Relaxed structures: C6H14N2O10

In C6H14N2O10, every O atom was replaced by S, Se or Te. Each began in the structure of C6H14N2O10, and the atoms and the lattice relaxed within its symmetry.

C6H14N2O10 (P-1), relaxed in r2SCAN+D3(BJ) (doubtful: two programs disagree under rVV10):
{"group": "P-1", "cell": {"a": 4.65, "b": 7.797, "c": 8.007, "alpha": 65.12, "beta": 85.42, "gamma": 86.05}, "sites": [["C", "2i", 0.4249, 0.8007, 0.0656], ["C", "2i", 0.4555, 0.0881, 0.1329], ["C", "2i", 0.4631, 0.1221, 0.808], ["H", "2i", 0.0159, 0.6261, 0.652], ["H", "2i", 0.1039, 0.2233, 0.1704], ["H", "2i", 0.1549, 0.5058, 0.8347], ["H", "2i", 0.1902, 0.8165, 0.0667], ["H", "2i", 0.2301, 0.1437, 0.7973], ["H", "2i", 0.3385, 0.5325, 0.1575], ["H", "2i", 0.443, 0.8617, 0.7782], ["N", "2i", 0.413, 0.7753, 0.3864], ["O", "2i", 0.0221, 0.4189, 0.2153], ["O", "2i", 0.1525, 0.1096, 0.1482], ["O", "2i", 0.1868, 0.6934, 0.4109], ["O", "2i", 0.4594, 0.2152, 0.4908], ["O", "2i", 0.4875, 0.3916, 0.878]]}

C6H14N2O10 (P-1), relaxed in rVV10 (doubtful: two programs disagree under rVV10):
{"group": "P-1", "cell": {"a": 4.66, "b": 7.857, "c": 8.022, "alpha": 65.65, "beta": 85.83, "gamma": 86.11}, "sites": [["C", "2i", 0.4239, 0.8018, 0.0652], ["C", "2i", 0.4551, 0.0895, 0.133], ["C", "2i", 0.4646, 0.1203, 0.8072], ["H", "2i", 0.0188, 0.6271, 0.6486], ["H", "2i", 0.1011, 0.2261, 0.1714], ["H", "2i", 0.1595, 0.5049, 0.8327], ["H", "2i", 0.1883, 0.8181, 0.0642], ["H", "2i", 0.231, 0.143, 0.7942], ["H", "2i", 0.3336, 0.5336, 0.1588], ["H", "2i", 0.443, 0.8598, 0.7774], ["N", "2i", 0.4091, 0.7788, 0.3873], ["O", "2i", 0.0197, 0.4194, 0.2176], ["O", "2i", 0.1494, 0.1126, 0.147], ["O", "2i", 0.1775, 0.6995, 0.41], ["O", "2i", 0.4606, 0.2135, 0.4873], ["O", "2i", 0.4899, 0.3913, 0.8776]]}

C6H14N2O10 (P-1), relaxed in r2SCAN+D4:
{"group": "P-1", "cell": {"a": 4.656, "b": 7.804, "c": 8.021, "alpha": 65.05, "beta": 85.36, "gamma": 86.04}, "sites": [["C", "2i", 0.4251, 0.8006, 0.0656], ["C", "2i", 0.4556, 0.0877, 0.1328], ["C", "2i", 0.463, 0.1223, 0.8083], ["H", "2i", 0.0156, 0.6261, 0.6522], ["H", "2i", 0.1045, 0.2227, 0.1707], ["H", "2i", 0.1541, 0.5061, 0.8347], ["H", "2i", 0.1906, 0.8163, 0.0669], ["H", "2i", 0.2303, 0.1437, 0.7979], ["H", "2i", 0.3393, 0.5325, 0.1573], ["H", "2i", 0.4428, 0.8623, 0.7784], ["N", "2i", 0.4136, 0.7748, 0.3861], ["O", "2i", 0.0223, 0.4186, 0.2153], ["O", "2i", 0.1531, 0.1091, 0.1485], ["O", "2i", 0.1881, 0.6924, 0.4109], ["O", "2i", 0.4591, 0.2154, 0.4915], ["O", "2i", 0.4871, 0.3915, 0.8783]]}

C6H14N2O10 (P-1), relaxed in HSE06+D3(BJ):
{"group": "P-1", "cell": {"a": 4.707, "b": 7.826, "c": 8.139, "alpha": 65.34, "beta": 84.31, "gamma": 84.37}, "sites": [["C", "2i", 0.4235, 0.8028, 0.0685], ["C", "2i", 0.4482, 0.0952, 0.1252], ["C", "2i", 0.4735, 0.1158, 0.8103], ["H", "2i", 0.0174, 0.6298, 0.6457], ["H", "2i", 0.1018, 0.2345, 0.1654], ["H", "2i", 0.1565, 0.504, 0.8229], ["H", "2i", 0.1917, 0.8247, 0.0649], ["H", "2i", 0.2435, 0.1414, 0.7975], ["H", "2i", 0.3337, 0.5383, 0.166], ["H", "2i", 0.4539, 0.854, 0.7887], ["N", "2i", 0.3992, 0.7897, 0.3795], ["O", "2i", 0.0212, 0.4223, 0.2237], ["O", "2i", 0.1505, 0.1254, 0.1358], ["O", "2i", 0.1749, 0.7151, 0.4038], ["O", "2i", 0.4755, 0.2029, 0.5015], ["O", "2i", 0.4942, 0.3899, 0.8693]]}

C6H14N2Te10 (P-1), relaxed in r2SCAN+D4:
{"group": "P-1", "cell": {"a": 5.978, "b": 9.231, "c": 11.476, "alpha": 70.34, "beta": 77.39, "gamma": 76.48}, "sites": [["C", "2i", 0.3814, 0.1211, 0.0598], ["C", "2i", 0.4512, 0.9551, 0.1383], ["C", "2i", 0.4655, 0.8356, 0.0671], ["H", "2i", 0.2, 0.1367, 0.0467], ["H", "2i", 0.2774, 0.1884, 0.2853], ["H", "2i", 0.284, 0.9017, 0.611], ["H", "2i", 0.2855, 0.8512, 0.0492], ["H", "2i", 0.3263, 0.9266, 0.2243], ["H", "2i", 0.3939, 0.6546, 0.5806], ["H", "2i", 0.4007, 0.1354, 0.6381], ["N", "2i", 0.4632, 0.3261, 0.8653], ["Te", "2i", 0.102, 0.3962, 0.8216], ["Te", "2i", 0.228, 0.0905, 0.7837], ["Te", "2i", 0.238, 0.8251, 0.5065], ["Te", "2i", 0.3042, 0.5868, 0.2921], ["Te", "2i", 0.3827, 0.3017, 0.1452]]}

C6H14N2Te10 (P-1), relaxed in HSE06+D3(BJ):
{"group": "P-1", "cell": {"a": 5.843, "b": 9.1, "c": 11.077, "alpha": 70.25, "beta": 76.6, "gamma": 76.65}, "sites": [["C", "2i", 0.3802, 0.1213, 0.0633], ["C", "2i", 0.4506, 0.9532, 0.143], ["C", "2i", 0.4633, 0.8344, 0.0688], ["H", "2i", 0.1941, 0.1374, 0.0513], ["H", "2i", 0.2611, 0.8971, 0.626], ["H", "2i", 0.2773, 0.1873, 0.2969], ["H", "2i", 0.2792, 0.8498, 0.0513], ["H", "2i", 0.3233, 0.9235, 0.2335], ["H", "2i", 0.3853, 0.6516, 0.5854], ["H", "2i", 0.3948, 0.1395, 0.6292], ["N", "2i", 0.4644, 0.3286, 0.8624], ["Te", "2i", 0.1021, 0.4003, 0.8209], ["Te", "2i", 0.2223, 0.0945, 0.7811], ["Te", "2i", 0.2236, 0.8242, 0.513], ["Te", "2i", 0.2999, 0.5834, 0.302], ["Te", "2i", 0.3877, 0.3006, 0.1508]]}
